Zn2CdGe3As6 (C2)

This crystal was modelled from ZnGeAs2 (P-4m2) by replacing 33.3% of the Zn by Cd in an ordered pattern.

Method
We optimised the atoms and lattice with plane-wave r2SCAN in our DFT code, keeping the symmetry. For comparison we relaxed it with the hybrid HSE06 (our DFT code) and PBEsol (our DFT code).

Computing times, on virtual CPUs of a shared AMD EPYC server
Method | k-points | One run
r2SCAN (our DFT code) | 6×6×4 | 2.7 min on 1 CPU
PBEsol (our DFT code) | 6×6×4 | 1.8 min on 1 CPU
r2SCAN-L (VASP) | 6×6×4 | not given
SCAN (VASP) | 6×6×4 | not given
HSE06 (our DFT code) | 6×6×4 | 2.1 min on 8 CPUs
One run is the wall time to compute the 12-atom cell from scratch, at fixed geometry with those k-points, plus any analysis of its bands, orbitals and charges, which differs between methods.

HSE06 tends to make a metal's bands too wide and its moments too large, so a GGA is often nearer to measurement. The density of states is a broadened average over interpolated bands, and can be 20% or more from the value at the Fermi level itself.

Structure
data_Zn2CdGe3As6
_symmetry_space_group_name_H-M 'C2'
_symmetry_Int_Tables_number 5
_cell_length_a 12.93
_cell_length_b 5.684
_cell_length_c 8.129
_cell_angle_alpha 90
_cell_angle_beta 109.55
_cell_angle_gamma 90
loop_
_atom_site_label
_atom_site_fract_x
_atom_site_fract_y
_atom_site_fract_z
Cd1 0 0.9978 0
Zn1 0.3318 0.0004 0.6613
Ge1 0 0.0034 0.5
Ge2 0.1675 0.499 0.8295
As1 0.0024 0.2627 0.2589
As2 0.3314 0.2541 0.4197
As3 0.1725 0.7332 0.089

Stability
At 0 K, r2SCAN finds no imaginary vibration at the zone centre. Its r2SCAN energy of mixing from ZnGeAs2 and CdGeAs2 in the P-4m2 structure is +7 meV/atom.

Properties
Property | r2SCAN | HSE06 | PBEsol
Formation energy (eV/atom) | −0.159 | −0.163 | −0.062
Volume per atom (Å³) | 23.46 | 23.62 | 23.25
Bulk modulus (GPa) | n/a | n/a | 65
Density of states within 0.4 eV of E_F (states/eV per atom) | 0.10 | 0.05 | 0.13
Shear modulus (GPa) | n/a | n/a | 31
Debye temperature from elasticity (K) | n/a | n/a | 279

It has no band gap in r2SCAN, and the states at the Fermi level are mainly As p. It has none in HSE06 either.